Computed properties of WTiNb2C4 (Pmm2)

WTiNb2C4 was modelled from WTiMo2C4 (Pmm2; itself made from WMoC2 by substitution) by replacing Mo by Nb.

Method
Our DFT code relaxed the cell in r2SCAN, with our DFT code's soft PAW datasets, plane waves to 500 eV, Gaussian smearing of 0.1 eV. That geometry also served for the hybrid HSE06 (our DFT code). A copy was also relaxed with PBEsol (our DFT code) and the machine-learned potential SevenNet-0.

Computing times, on virtual CPUs of a shared AMD EPYC server
Method | k-points | One run
r2SCAN (our DFT code) | 12×12×4 | 91 s on 1 CPU
r2SCAN (GPAW) | 12×12×4 | not given
PBEsol (our DFT code) | 12×12×4 | 69 s on 1 CPU
SCAN+rVV10 (VASP) | 12×12×4 | not given
MS2 (VASP) | 12×12×4 | not given
HSE06 (our DFT code) | 10×10×3 | 2 min on 2 CPUs
SevenNet-0 | n/a | under 1 s on 1 CPU
One run is the wall time to compute the 8-atom cell from scratch, at fixed geometry with those k-points, plus any analysis of its bands, orbitals and charges, which differs between methods.

The formation energy's elemental references include diamond-cubic C. HSE06 tends to make a metal's bands too wide and its moments too large, so a GGA is often nearer to measurement. The density of states is a broadened average over interpolated bands, and can be 20% or more from the value at the Fermi level itself.

Properties
Formation energy (eV/atom): r2SCAN gives −0.231, PBEsol gives −0.188, SevenNet-0 gives −0.261
Volume per atom (Å³): r2SCAN gives 11.10, PBEsol gives 10.88, SevenNet-0 gives 11.15
Bulk modulus (GPa): SevenNet-0 gives 290
Density of states at E_F (states/eV per atom): r2SCAN gives 0.49, HSE06 gives 0.33, PBEsol gives 0.56

It has no band gap in r2SCAN. It has none in HSE06 either.

Stability
At 0 K, PBEsol finds it unstable against strain.

Structure
The crystal is orthorhombic (Pmm2). Its primitive cell in extended XYZ format, in Å:
8
Lattice="2.8289 0 0 0 2.9937 0 0 0 10.4869" pbc="T T T"
C 0 0 5.24
C 0 1.497 2.608
C 0 0 10.423
C 0 1.497 7.917
Ti 1.414 0 3.496
Nb 1.414 1.497 0.843
Nb 1.414 1.497 6.163
W 1.414 0 8.753